Computed properties of Ac4Cu4O4Se3S (I4mm)

This crystal was derived from AcCuOS (P4/nmm) by replacing 75% of the S by Se in an ordered pattern.

HSE06: hybrid DFT (VASP), gave the structure
r2SCAN: meta-GGA DFT (VASP), relaxed for itself
MACE-MPA-0: machine-learned potential, relaxed for itself
PBEsol: plane-wave DFT (VASP), relaxed for itself

Computing times, on virtual CPUs of a shared Intel Xeon server
Method | k-points | One run
HSE06 (VASP) | 2×2×2 | 8.8 min on 16 CPUs
PBEsol (VASP) | 5×5×5 | 3.2 min on 4 CPUs
r2SCAN (VASP) | 5×5×5 | 4.9 min on 12 CPUs
MACE-MPA-0 | n/a | under 1 s on 1 CPU
One run is the wall time to compute the 16-atom cell from scratch, at fixed geometry with those k-points, plus any analysis of its bands, orbitals and charges, which differs between methods. Semilocal runs correct the energies, forces and stresses of HSE06 (VASP) for a coarse k-mesh, and a single run's time leaves them out.

Spin-orbit coupling is left out of the properties listed below, though the crystal holds Ac. The formation energy's elemental references include the S8 molecule. The HSE06 k-mesh is coarse, which can put its gap about 0.1 eV off.

Tetragonal, I4mm (No. 107), with a = 5.867 Å, c = 17.820 Å
O 8c (0.250, 0.250, 0.4988)
Se 4b (0, 1/2, 0.1705), 2a (0, 0, 0.3277)
S 2a (0, 0, 0.8300)
Cu 8c (0.263, 0.263, 0.2527)
Ac 4b (0, 1/2, 0.4258), 2a (0, 0, 0.5712), 2a (0, 0, 0.0725)

Ac has 4 O at 2.45 Å.

Property | HSE06 | r2SCAN | MACE-MPA-0 | PBEsol
Band gap (eV) | 2.52 | 1.85 | n/a | 1.45
Formation energy (eV/atom) | −2.204 | −2.240 | −2.079 | −2.054
Volume per atom (Å³) | 19.17 | 19.15 | 19.62 | 18.40
Bulk modulus (GPa) | n/a | n/a | 65 | n/a
Harmonic-mean electron mass (m_e) | n/a | 0.247 | n/a | 0.281
Harmonic-mean hole mass (m_e) | n/a | 0.69 | n/a | 0.53

In HSE06 the gap is direct in this ordered cell; the valence edge is mainly Cu d and Se p.

At 0 K, MACE-MPA-0 finds no imaginary vibration in a supercell of 64 atoms.